Relaxed structures: Zn2OSe

In Zn2OSe, one Se atom in 8 was replaced by S or As. All runs used one cell of 32 atoms, in which the atoms and the lattice relaxed.

Zn2OSe (I-42d), relaxed in r2SCAN (VASP):
{"group": "I-42d", "cell": {"a": 5.097, "c": 10.149}, "sites": [["O", "4a", 0, 0, 0], ["Se", "4b", 0, 0, 0.5], ["Zn", "8d", 0.1767, 0.25, 0.125]]}

S substituting for Se in Zn2OSe (I-42d), 1 in 8, relaxed in r2SCAN (VASP):
{"group": "I-4", "cell": {"a": 7.188, "c": 20.22}, "sites": [["O", "4e", 0, 0, 0.2484], ["O", "4f", 0, 0.5, 0.0002], ["O", "8g", 0.2475, 0.2485, 0.624], ["S", "2b", 0, 0, 0.5], ["Se", "2a", 0, 0, 0], ["Se", "2c", 0, 0.5, 0.25], ["Se", "2d", 0, 0.5, 0.75], ["Se", "8g", 0.2475, 0.2479, 0.3755], ["Zn", "8g", 0.0351, 0.279, 0.5597], ["Zn", "8g", 0.036, 0.2868, 0.063], ["Zn", "8g", 0.0366, 0.7846, 0.8139], ["Zn", "8g", 0.0379, 0.7882, 0.3119]]}

S substituting for Se in Zn2OSe (I-42d), 1 in 8, relaxed in PBEsol (VASP):
{"group": "I-4", "cell": {"a": 7.173, "c": 20.103}, "sites": [["O", "4e", 0, 0, 0.2484], ["O", "4f", 0, 0.5, 0.5], ["O", "8g", 0.2473, 0.2483, 0.6238], ["S", "2b", 0, 0, 0.5], ["Se", "2a", 0, 0, 0], ["Se", "2c", 0, 0.5, 0.25], ["Se", "2d", 0, 0.5, 0.75], ["Se", "8g", 0.2479, 0.2484, 0.3756], ["Zn", "8g", 0.0344, 0.2781, 0.5596], ["Zn", "8g", 0.0362, 0.2867, 0.0627], ["Zn", "8g", 0.0368, 0.7845, 0.8139], ["Zn", "8g", 0.0373, 0.7879, 0.312]]}

As substituting for Se in Zn2OSe (I-42d), 1 in 8, spin-polarized, relaxed in r2SCAN (VASP):
{"group": "I-4", "cell": {"a": 7.241, "c": 20.134}, "sites": [["As", "2b", 0, 0, 0.5], ["O", "4e", 0, 0, 0.2487], ["O", "4f", 0, 0.5, 0.0016], ["O", "8g", 0.247, 0.7512, 0.8746], ["Se", "2a", 0, 0, 0], ["Se", "2c", 0, 0.5, 0.25], ["Se", "2d", 0, 0.5, 0.75], ["Se", "8g", 0.2435, 0.7552, 0.6241], ["Zn", "8g", 0.0323, 0.7849, 0.8133], ["Zn", "8g", 0.0351, 0.286, 0.0636], ["Zn", "8g", 0.04, 0.7876, 0.3119], ["Zn", "8g", 0.043, 0.287, 0.559]]}

As substituting for Se in Zn2OSe (I-42d), 1 in 8, spin-polarized, relaxed in PBEsol (VASP):
{"group": "I-4", "cell": {"a": 7.223, "c": 20.035}, "sites": [["As", "2b", 0, 0, 0.5], ["O", "4e", 0, 0, 0.2491], ["O", "4f", 0, 0.5, 0.0012], ["O", "8g", 0.2472, 0.7512, 0.8745], ["Se", "2a", 0, 0, 0], ["Se", "2c", 0, 0.5, 0.25], ["Se", "2d", 0, 0.5, 0.75], ["Se", "8g", 0.2445, 0.7547, 0.6241], ["Zn", "8g", 0.033, 0.7854, 0.813], ["Zn", "8g", 0.0356, 0.286, 0.0632], ["Zn", "8g", 0.0392, 0.787, 0.3122], ["Zn", "8g", 0.0423, 0.2859, 0.5593]]}
